Computed properties of GdNi4Pt (F-43m)

GdNi4Pt was built from GdNi4Au (F-43m) by replacing Au by Pt.

Method
Structure relaxed by PBEsol in our DFT code. Relaxed separately: LDA+U (VASP; U = 6 eV on Gd f) and the machine-learned potential MACE-MPA-0.

Computing times, on virtual CPUs of a shared AMD EPYC server
Method | k-points | One run
PBEsol (our DFT code) | 9×9×9 | 56 s on 1 CPU
LDA+U (VASP) | 9×9×9 | not given
r2SCAN (our DFT code) | 9×9×9 | 48 s on 1 CPU
MS-B86bl (VASP) | 9×9×9 | not given
MACE-MPA-0 | n/a | under 1 s on 1 CPU
PBEsol+DMFT (w2dynamics) | 16×16×16 | not given
One run is the wall time to compute the 6-atom cell from scratch, at fixed geometry with those k-points, plus any analysis of its bands, orbitals and charges, which differs between methods. DMFT's k-points and times are for primitive cells, which can have fewer atoms, and one run covers its bands and all the iterations of its loop.

PBEsol: Without U the 4f levels lie too near the Fermi level. LDA+U: An open 4f shell can settle in one of several states. Bulk GdNi4Pt was computed with parallel spins. At its relaxed geometry under PBEsol, the lower of two antiparallel starts ends within 15 meV per magnetic atom, so the true order is left open. A review of the runs doubts the spin moment per atom from r2SCAN (our DFT code), as the run may have ended in a false, metastable or unconverged electronic or spin state.

Structure
The crystal is cubic (F-43m). Its primitive cell in extended XYZ format, in Å:
6
Lattice="0 3.4181 3.4181 3.4181 0 3.4181 3.4181 3.4181 0" pbc="T T T"
Ni 4.263 2.574 4.263
Ni 4.263 4.263 2.574
Ni 2.574 2.574 2.574
Ni 2.574 4.263 4.263
Gd 0 0 0
Pt 5.127 5.127 5.127

Properties
Property | PBEsol | LDA+U | MACE-MPA-0
Formation energy (eV/atom) | −0.362 | n/a | −0.364
Spin moment per atom (μB) | 1.09 | 1.14 | n/a
Volume per atom (Å³) | 13.31 | 12.99 | 13.92
Bulk modulus (GPa) | 180 | n/a | 159

It has no band gap in PBEsol, and the states at the Fermi level are mainly Ni d. r2SCAN in our DFT code disagrees on the spin moment per atom, giving 1.52 μB. MS-B86bl in the program VASP disagrees on the spin moment per atom, giving 1.47 μB. The hybrid HSE06 in our DFT code has no result, as its electronic state failed the program's own checks. The hybrid HSE06 in the program VASP has no result, as it failed a test of convergence. Dynamical mean-field theory (PBEsol+DMFT in w2dynamics; U = 8.5 eV and J = 0.93 eV on Ni d; no 4f states) describes the paramagnet at 600 K. Such results depend on U and J. The paramagnet is a Fermi liquid. It has a mass enhancement of 1.9 and no large unscreened d moment.

Stability
At 0 K, PBEsol finds no imaginary vibration at the zone centre.